Relaxed structures: Mo3CrN4

Films of Mo3CrN4 with (10-10) faces were cut to different thicknesses. Each has the bulk's composition, and bare surfaces. The in-plane lattice was held at the bulk's, and all atoms relaxed.

The (10-10) surface of Mo3CrN4 (P-3m1), 4.9 Å film, relaxed in PBE (doubtful):
16
Lattice="2.8384 0 0 0 11.0609 0 0 0 17.0968" pbc="T T F"
N 0 1.595 6.481
N 0 4.547 6.488
Mo 1.419 3.051 6.912
Cr 1.419 0.633 7.542
Mo 1.419 5.754 7.453
N 0 10.235 7.637
Mo 1.419 8.717 7.931
N 0 7.171 8.146
N 1.419 3.89 8.951
Mo 0 2.344 9.165
N 1.419 0.826 9.459
Mo 0 5.307 9.644
Cr 0 10.428 9.555
Mo 0 8.01 10.185
N 1.419 6.514 10.609
N 1.419 9.466 10.616

The (10-10) surface of Mo3CrN4 (P-3m1), 4.9 Å film, relaxed in r2SCAN (doubtful):
16
Lattice="2.8285 0 0 0 11.0218 0 0 0 17.0968" pbc="T T F"
N 0 1.577 6.463
N 0 4.514 6.498
Mo 1.414 3.014 6.914
Cr 1.414 0.642 7.542
Mo 1.414 5.704 7.468
N 0 10.207 7.659
Mo 1.414 8.686 7.944
N 0 7.125 8.15
N 1.414 3.897 8.947
Mo 0 2.336 9.152
N 1.414 0.814 9.438
Mo 0 5.318 9.629
Cr 0 10.38 9.555
Mo 0 8.008 10.182
N 1.414 6.507 10.599
N 1.414 9.445 10.633

The (10-10) surface of Mo3CrN4 (P-3m1), 7.4 Å film, relaxed in PBE (doubtful):
24
Lattice="2.8384 0 0 0 11.0609 0 0 0 19.5548" pbc="T T F"
N 0 4.07 6.608
N 0 1.243 6.709
Mo 1.419 2.667 7.295
Mo 1.419 5.412 7.395
Mo 1.419 8.372 7.399
Cr 1.419 0.113 7.521
N 0 6.944 7.989
N 0 9.799 8.025
N 1.419 1.321 9.024
N 1.419 4.039 8.994
Mo 0 8.373 9.716
Cr 0 0 9.777
Mo 0 2.688 9.839
Mo 0 5.53 9.777
N 1.419 9.74 10.531
N 1.419 7.022 10.561
N 0 1.262 11.529
N 0 4.117 11.566
Cr 1.419 10.948 12.034
Mo 1.419 2.689 12.156
Mo 1.419 5.649 12.16
Mo 1.419 8.394 12.26
N 0 9.817 12.846
N 0 6.991 12.947

The (10-10) surface of Mo3CrN4 (P-3m1), 7.4 Å film, relaxed in r2SCAN (doubtful):
24
Lattice="2.8285 0 0 0 11.0218 0 0 0 19.5548" pbc="T T F"
N 0 4.055 6.622
N 0 1.24 6.716
Mo 1.414 2.661 7.304
Mo 1.414 5.396 7.413
Mo 1.414 8.351 7.407
Cr 1.414 0.119 7.517
N 0 6.929 8.002
N 0 9.773 8.045
N 1.414 1.309 9.021
N 1.414 4.014 8.998
Mo 0 8.354 9.717
Cr 0 0 9.777
Mo 0 2.668 9.837
Mo 0 5.511 9.777
N 1.414 9.713 10.534
N 1.414 7.008 10.557
N 0 1.248 11.509
N 0 4.093 11.553
Cr 1.414 10.903 12.038
Mo 1.414 2.671 12.148
Mo 1.414 5.626 12.142
Mo 1.414 8.361 12.251
N 0 9.782 12.839
N 0 6.966 12.932

The (10-10) surface of Mo3CrN4 (P-3m1), 9.8 Å film, relaxed in PBE (doubtful):
32
Lattice="2.8384 0 0 0 11.0609 0 0 0 22.0129" pbc="T T F"
N 0 4.059 6.598
N 0 1.271 6.693
Mo 1.419 2.66 7.282
Mo 1.419 5.418 7.405
Mo 1.419 8.375 7.426
Cr 1.419 0.087 7.553
N 0 6.935 7.976
N 0 9.809 8.021
N 1.419 1.318 9.012
N 1.419 4.022 8.975
Mo 0 5.527 9.689
Mo 0 8.369 9.729
Cr 0 11.049 9.692
Mo 0 2.673 9.814
N 1.419 6.963 10.573
N 1.419 9.776 10.565
N 0 1.285 11.447
N 0 4.098 11.44
Mo 1.419 8.388 12.198
Cr 1.419 0.012 12.321
Mo 1.419 2.692 12.284
Mo 1.419 5.534 12.323
N 0 7.039 13.038
N 0 9.743 13.001
N 1.419 1.252 13.992
N 1.419 4.126 14.037
Cr 0 10.974 14.46
Mo 0 2.686 14.587
Mo 0 5.643 14.608
Mo 0 8.401 14.731
N 1.419 9.79 15.32
N 1.419 7.002 15.415

The (10-10) surface of Mo3CrN4 (P-3m1), 9.8 Å film, relaxed in r2SCAN (doubtful):
32
Lattice="2.8285 0 0 0 11.0218 0 0 0 22.0129" pbc="T T F"
N 0 4.039 6.617
N 0 1.265 6.711
Mo 1.414 2.65 7.296
Mo 1.414 5.402 7.425
Mo 1.414 8.353 7.438
Cr 1.414 0.092 7.564
N 0 6.914 7.98
N 0 9.781 8.038
N 1.414 1.311 9.016
N 1.414 3.995 8.987
Mo 0 5.508 9.678
Mo 0 8.343 9.728
Cr 0 11.007 9.69
Mo 0 2.656 9.824
N 1.414 6.935 10.571
N 1.414 9.747 10.564
N 0 1.275 11.449
N 0 4.087 11.442
Mo 1.414 8.366 12.189
Cr 1.414 0.014 12.323
Mo 1.414 2.679 12.285
Mo 1.414 5.514 12.335
N 0 7.027 13.026
N 0 9.711 12.996
N 1.414 1.241 13.975
N 1.414 4.108 14.033
Cr 0 10.93 14.449
Mo 0 2.669 14.575
Mo 0 5.62 14.588
Mo 0 8.371 14.717
N 1.414 9.757 15.302
N 1.414 6.983 15.396

The (10-10) surface of Mo3CrN4 (P-3m1), 12.3 Å film, relaxed in PBE (doubtful):
40
Lattice="2.8384 0 0 0 11.0609 0 0 0 24.471" pbc="T T F"
N 0 4.058 6.586
N 0 1.261 6.683
Mo 1.419 2.661 7.276
Mo 1.419 5.417 7.392
Mo 1.419 8.373 7.429
Cr 1.419 0.093 7.542
N 0 6.932 7.974
N 0 9.809 8.006
N 1.419 1.318 9.003
N 1.419 4.032 8.969
Mo 0 5.54 9.72
Mo 0 8.384 9.74
Cr 0 11.058 9.733
Mo 0 2.676 9.797
N 1.419 6.996 10.569
N 1.419 9.779 10.569
N 0 1.276 11.416
N 0 4.056 11.427
Cr 1.419 0 12.235
Mo 1.419 5.53 12.235
Mo 1.419 8.395 12.215
Mo 1.419 2.666 12.256
N 0 7.005 13.044
N 0 9.785 13.055
N 1.419 1.282 13.902
N 1.419 4.064 13.902
Cr 0 0.003 14.738
Mo 0 2.677 14.731
Mo 0 8.385 14.674
Mo 0 5.521 14.751
N 1.419 7.029 15.502
N 1.419 9.743 15.468
N 0 1.252 16.465
N 0 4.128 16.497
Cr 1.419 10.968 16.929
Mo 1.419 2.688 17.042
Mo 1.419 5.644 17.079
Mo 1.419 8.4 17.195
N 0 9.8 17.788
N 0 7.003 17.885

The (10-10) surface of Mo3CrN4 (P-3m1), 12.3 Å film, relaxed in r2SCAN (doubtful):
40
Lattice="2.8285 0 0 0 11.0218 0 0 0 24.471" pbc="T T F"
N 0 4.044 6.613
N 0 1.258 6.704
Mo 1.414 2.656 7.294
Mo 1.414 5.403 7.425
Mo 1.414 8.351 7.443
Cr 1.414 0.1 7.549
N 0 6.915 7.993
N 0 9.782 8.034
N 1.414 1.306 9.01
N 1.414 4.003 8.986
Mo 0 5.519 9.725
Mo 0 8.359 9.745
Cr 0 11.014 9.732
Mo 0 2.656 9.806
N 1.414 6.978 10.571
N 1.414 9.749 10.57
N 0 1.267 11.42
N 0 4.031 11.431
Cr 1.414 0 12.235
Mo 1.414 5.511 12.235
Mo 1.414 8.371 12.21
Mo 1.414 2.651 12.261
N 0 6.99 13.04
N 0 9.754 13.051
N 1.414 1.273 13.901
N 1.414 4.044 13.9
Cr 0 0.008 14.739
Mo 0 2.663 14.726
Mo 0 5.503 14.746
Mo 0 8.366 14.665
N 1.414 7.019 15.485
N 1.414 9.715 15.461
N 0 1.24 16.437
N 0 4.107 16.478
Cr 1.414 10.922 16.922
Mo 1.414 2.671 17.028
Mo 1.414 5.618 17.046
Mo 1.414 8.366 17.177
N 0 9.764 17.767
N 0 6.977 17.858
